Relaxed structures: InSbTe2

In InSbTe2, a fraction x of the Sb atoms was replaced by Al. Every composition used one cell of 12 atoms with 3 of these sites, and the atoms and the lattice relaxed.

InSbTe2 (C2/m), relaxed in PBEsol (our DFT code):
{"group": "C2/m", "cell": {"a": 7.668, "b": 4.429, "c": 7.673, "beta": 109.5}, "sites": [["In", "2a", 0, 0, 0], ["Sb", "2d", 0, 0.5, 0.5], ["Te", "4i", 0.2472, 0, 0.7413]]}

InSbTe2 (C2/m), relaxed in GAM (VASP):
{"group": "C2/m", "cell": {"a": 8.0, "b": 4.618, "c": 8.441, "beta": 108.4}, "sites": [["In", "2a", 0, 0, 0], ["Sb", "2d", 0, 0.5, 0.5], ["Te", "4i", 0.239, 0, 0.7171]]}

InSbTe2 (C2/m), relaxed in r2SCAN (our DFT code):
{"group": "C2/m", "cell": {"a": 7.752, "b": 4.474, "c": 7.836, "beta": 109.25}, "sites": [["In", "2a", 0, 0, 0], ["Sb", "2d", 0, 0.5, 0.5], ["Te", "4i", 0.246, 0, 0.7381]]}

InSbTe2 (C2/m), relaxed in HSEsol (our DFT code):
{"group": "C2/m", "cell": {"a": 7.635, "b": 4.407, "c": 7.737, "beta": 109.2}, "sites": [["In", "2a", 0, 0, 0], ["Sb", "2d", 0, 0.5, 0.5], ["Te", "4i", 0.2456, 0, 0.737]]}

InSbTe2 (C2/m), relaxed in HSE06 (our DFT code):
{"group": "C2/m", "cell": {"a": 7.703, "b": 4.456, "c": 7.925, "beta": 108.97}, "sites": [["In", "2a", 0, 0, 0], ["Sb", "2d", 0, 0.5, 0.5], ["Te", "4i", 0.2437, 0, 0.7311]]}

InSbTe2 (C2/m), relaxed in LDA (CP2K):
{"group": "C2/m", "cell": {"a": 7.637, "b": 4.41, "c": 7.617, "beta": 109.57}, "sites": [["In", "2a", 0, 0, 0], ["Sb", "2d", 0, 0.5, 0.5], ["Te", "4i", 0.2484, 0, 0.7452]]}

In3AlSb2Te6 (C2/m), relaxed in GAM (VASP) (doubtful: it relaxed to a cell whose proportions differ from the given one's by over 8%):
{"group": "C2/m", "cell": {"a": 7.784, "b": 13.39, "c": 8.576, "beta": 107.45}, "sites": [["Al", "2d", 0, 0.5, 0.5], ["In", "2a", 0, 0, 0], ["In", "4g", 0, 0.3326, 0], ["Sb", "4h", 0, 0.1687, 0.5], ["Te", "4i", 0.2361, 0.5, 0.2919], ["Te", "8j", 0.2186, 0.3474, 0.699]]}

In3AlSb2Te6 (C2/m), relaxed in r2SCAN (our DFT code):
{"group": "C2/m", "cell": {"a": 7.586, "b": 13.147, "c": 7.89, "beta": 108.83}, "sites": [["Al", "2d", 0, 0.5, 0.5], ["In", "2a", 0, 0, 0], ["In", "4g", 0, 0.3303, 0], ["Sb", "4h", 0, 0.1664, 0.5], ["Te", "4i", 0.2366, 0.5, 0.2737], ["Te", "8j", 0.2304, 0.3442, 0.7233]]}

In3AlSb2Te6 (C2/m), relaxed in HSEsol (our DFT code):
{"group": "C2/m", "cell": {"a": 7.464, "b": 12.942, "c": 7.805, "beta": 108.73}, "sites": [["Al", "2d", 0, 0.5, 0.5], ["In", "2a", 0, 0, 0], ["In", "4g", 0, 0.3294, 0], ["Sb", "4h", 0, 0.166, 0.5], ["Te", "4i", 0.237, 0.5, 0.2741], ["Te", "8j", 0.2301, 0.344, 0.7223]]}

In3AlSb2Te6 (C2/m), relaxed in HSE06 (our DFT code):
{"group": "C2/m", "cell": {"a": 7.524, "b": 12.989, "c": 8.093, "beta": 108.08}, "sites": [["Al", "2d", 0, 0.5, 0.5], ["In", "2a", 0, 0, 0], ["In", "4g", 0, 0.3297, 0], ["Sb", "4h", 0, 0.1667, 0.5], ["Te", "4i", 0.2372, 0.5, 0.2808], ["Te", "8j", 0.2257, 0.3452, 0.7128]]}

In3AlSb2Te6 (C2/m), relaxed in LDA (CP2K):
{"group": "C2/m", "cell": {"a": 7.485, "b": 13.027, "c": 7.601, "beta": 109.44}, "sites": [["Al", "2d", 0, 0.5, 0.5], ["In", "2a", 0, 0, 0], ["In", "4g", 0, 0.3282, 0], ["Sb", "4h", 0, 0.1652, 0.5], ["Te", "4i", 0.2351, 0.5, 0.2658], ["Te", "8j", 0.2344, 0.3433, 0.733]]}

In3Al2SbTe6 (C2/m), relaxed in HSE06 (our DFT code):
{"group": "C2/m", "cell": {"a": 7.331, "b": 12.61, "c": 8.175, "beta": 107.26}, "sites": [["Al", "4h", 0, 0.3324, 0.5], ["In", "2b", 0, 0.5, 0], ["In", "4g", 0, 0.1576, 0], ["Sb", "2c", 0, 0, 0.5], ["Te", "4i", 0.2088, 0.5, 0.6985], ["Te", "8j", 0.2461, 0.1791, 0.7057]]}

In3Al2SbTe6 (C2/m), relaxed in LDA (CP2K):
{"group": "C2/m", "cell": {"a": 7.342, "b": 12.647, "c": 7.638, "beta": 108.67}, "sites": [["Al", "4h", 0, 0.3314, 0.5], ["In", "2b", 0, 0.5, 0], ["In", "4g", 0, 0.1596, 0], ["Sb", "2c", 0, 0, 0.5], ["Te", "4i", 0.217, 0.5, 0.7165], ["Te", "8j", 0.2489, 0.3222, 0.2769]]}

InAlTe2 (C2/m), relaxed in PBEsol (our DFT code):
{"group": "C2/m", "cell": {"a": 7.141, "b": 4.133, "c": 7.79, "beta": 108.01}, "sites": [["Al", "2d", 0, 0.5, 0.5], ["In", "2a", 0, 0, 0], ["Te", "4i", 0.2361, 0, 0.7079]]}

InAlTe2 (C2/m), relaxed in GAM (VASP) (doubtful: it relaxed to a cell whose proportions differ from the given one's by over 8%):
{"group": "C2/m", "cell": {"a": 7.291, "b": 4.207, "c": 8.596, "beta": 106.36}, "sites": [["Al", "2d", 0, 0.5, 0.5], ["In", "2a", 0, 0, 0], ["Te", "4i", 0.2277, 0, 0.6838]]}

InAlTe2 (C2/m), relaxed in r2SCAN (our DFT code):
{"group": "C2/m", "cell": {"a": 7.171, "b": 4.152, "c": 8.085, "beta": 107.22}, "sites": [["Al", "2d", 0, 0.5, 0.5], ["In", "2a", 0, 0, 0], ["Te", "4i", 0.2333, 0, 0.6994]]}

InAlTe2 (C2/m), relaxed in HSEsol (our DFT code):
{"group": "C2/m", "cell": {"a": 7.068, "b": 4.096, "c": 7.99, "beta": 107.2}, "sites": [["Al", "2d", 0, 0.5, 0.5], ["In", "2a", 0, 0, 0], ["Te", "4i", 0.2334, 0, 0.6998]]}

InAlTe2 (C2/m), relaxed in HSE06 (our DFT code):
{"group": "C2/m", "cell": {"a": 7.116, "b": 4.114, "c": 8.192, "beta": 106.76}, "sites": [["Al", "2d", 0, 0.5, 0.5], ["In", "2a", 0, 0, 0], ["Te", "4i", 0.2316, 0, 0.6951]]}

InAlTe2 (C2/m), relaxed in LDA (CP2K):
{"group": "C2/m", "cell": {"a": 7.133, "b": 4.126, "c": 7.662, "beta": 108.33}, "sites": [["Al", "2d", 0, 0.5, 0.5], ["In", "2a", 0, 0, 0], ["Te", "4i", 0.2373, 0, 0.7114]]}
